ScPtAg (P4/nmm)

The starting structure is a calculated one from the Alexandria database (agm003606587).

r2SCAN: meta-GGA DFT (our DFT code), gave the structure
PBEsol: plane-wave DFT (our DFT code), relaxed for itself
PET-MAD-S 1.6: machine-learned potential, relaxed for itself

Computing times, on virtual CPUs of a shared AMD EPYC server
Method | k-points | One run
r2SCAN (our DFT code) | 11×11×5 | 59 s on 1 CPU
r2SCAN (VASP) | 11×11×5 | not given
PBEsol (our DFT code) | 11×11×5 | 38 s on 1 CPU
r2SCAN+SOC (our DFT code) | 11×11×5 | 1.7 min on 1 CPU
TM (VASP) | 11×11×5 | not given
HSE06 (our DFT code) | 10×10×5 | 1.9 min on 8 CPUs
HSEsol+SOC (our DFT code) | 10×10×5 | 5.3 min on 16 CPUs
PET-MAD-S 1.6 | n/a | under 1 s on 1 CPU
One run is the wall time to compute the 6-atom cell from scratch, at fixed geometry with those k-points, plus any analysis of its bands, orbitals and charges, which differs between methods.

The density of states is a broadened average over interpolated bands, and can be 20% or more from the value at the Fermi level itself.

The crystal is tetragonal (P4/nmm). Its primitive cell in fractional coordinates:
a, b, c = 3.506, 3.506, 8.782 Å; α, β, γ = 90°, 90°, 90°
Sc 0.5 0 0.2253
Sc 0 0.5 0.7747
Ag 0.5 0 0.5776
Ag 0 0.5 0.4224
Pt 0.5 0 0.9019
Pt 0 0.5 0.0981

Property | r2SCAN | PBEsol | PET-MAD-S 1.6
Formation energy (eV/atom) | −0.773 | −0.716 | −0.782
Volume per atom (Å³) | 17.99 | 17.45 | 18.10
Bulk modulus (GPa) | n/a | 122 | 97
Density of states at E_F (states/eV per atom) | 0.50 | 0.53 | n/a
Shear modulus (GPa) | n/a | 32 | 32
Highest phonon at Γ (cm⁻¹) | n/a | 233 | 209

It has no band gap in r2SCAN. It has none in HSE06 or HSEsol+SOC either.

At 0 K, PBEsol finds no imaginary vibration at the zone centre.